Relaxed structures: Cs3KH4O4

In Cs3KH4O4, every H atom was replaced by Li, Ag or Au. Each began in the structure of Cs3KH4O4, and the atoms and the lattice relaxed within its symmetry.

Cs3KLi4O4 (P1), relaxed in PBEsol:
12
Lattice="-2.5553 -5.4256 -0.4587 -5.1007 -0.3434 -5.3583 5.1074 -0.3522 -5.3616" pbc="T T T"
Cs -2.646 -3.814 -9.766
Cs -0.027 -2.73 -7.167
O 2.656 -1.676 -6.98
O -2.644 -1.56 -6.805
Li -5.121 -5.677 -6.077
Li 2.564 -0.476 -5.688
O -0.004 -4.718 -4.858
O -5.098 -4.47 -4.778
Cs -2.445 -3.363 -4.346
Li -2.446 -0.197 -2.978
Li 2.454 -0.268 -2.933
K 0.02 -2.161 -1.284

Cs3KAg4O4 (P1), relaxed in PBEsol:
12
Lattice="-2.726 -5.5862 -0.2821 -5.4419 -0.1696 -5.5597 5.4494 -0.1766 -5.5635" pbc="T T T"
Cs -2.746 -3.678 -9.739
O 2.926 -1.727 -7.321
O -2.917 -1.72 -7.243
Cs 0.018 -2.352 -7.038
Ag -5.56 -5.76 -6.199
Ag 2.841 -0.247 -5.931
O 0.007 -4.312 -4.881
O -5.455 -4.223 -4.874
Cs -2.695 -3.427 -4.274
Ag -5.346 -5.655 -3.429
Ag 2.625 -0.124 -3.129
K -0.012 -2.273 -1.308
